Computed properties of Mn3C2 (R-3c)

The starting structure is a calculated one from the Alexandria database (agm005217807).

How was it computed?
VASP relaxed the cell in r2SCAN, with PBE PAW potentials (C, Mn_pv), a 520 eV cutoff, Gaussian smearing of 0.1 eV. A copy was also relaxed with PBEsol (VASP).

Computing times, on virtual CPUs of a shared Intel Xeon server
Method | k-points | One run
r2SCAN (VASP) | 9×9×9 | not given
r2SCAN (GPAW) | 9×9×9 | 4.6 min on 8 CPUs
PBEsol (VASP) | 9×9×9 | not given
MS0 (VASP) | 9×9×9 | not given
PBEsol+DMFT (w2dynamics) | 8×8×8 | not given
One run is the wall time to compute the 10-atom cell from scratch, at fixed geometry with those k-points, plus any analysis of its bands, orbitals and charges, which differs between methods. DMFT's k-points and times are for primitive cells, which can have fewer atoms, and one run covers its bands and all the iterations of its loop.

r2SCAN tends to overstate a metal's moments. The formation energy's elemental references include diamond-cubic C and antiferromagnetic fcc Mn. Bulk Mn3C2 was computed with parallel spins. At its relaxed geometry under PBEsol, one antiparallel start ends about 95 meV per magnetic atom higher, and no other order was tried. That test may not hold for r2SCAN, which finds much larger moments.

What does the calculation predict?
Formation energy (eV/atom): r2SCAN gives −0.059, PBEsol gives −0.091
Spin moment per atom (μB): r2SCAN gives 1.36, PBEsol gives 1.00
Volume per atom (Å³): r2SCAN gives 9.57, PBEsol gives 9.03

It has no band gap in r2SCAN, and the states at the Fermi level are mainly Mn d. In GPAW, PBEsol gives a formation energy of −0.034 eV/atom (while in VASP it gives −0.091 eV/atom). Dynamical mean-field theory (PBEsol+DMFT in w2dynamics; U = 6 eV and J = 0.76 eV on Mn d) describes the paramagnet at 600 K. Such results depend on U and J. The paramagnet is a metal whose quasiparticles are damped, so its mass enhancement is rough. It has a mass enhancement of 2.9 and unscreened d moments of up to 1.3 μB.

What is known of its stability?
At 0 K, the machine-learned potential PET-OMat-S finds no imaginary vibration in a supercell of 80 atoms.

Where are the atoms?
The crystal is trigonal (R-3c). Its primitive cell in extended XYZ format, in Å:
10
Lattice="2.4956 1.4408 4.4359 -2.4956 1.4408 4.4359 0 -2.8817 4.4359" pbc="T T T"
C 0 0 8.706
C 0 0 4.602
C 0 0 11.256
C 0 0 2.052
Mn -0.911 -1.441 5.545
Mn 0.911 1.441 7.763
Mn 1.703 -0.069 5.545
Mn -1.703 0.069 7.763
Mn -0.792 1.51 5.545
Mn 0.792 -1.51 7.763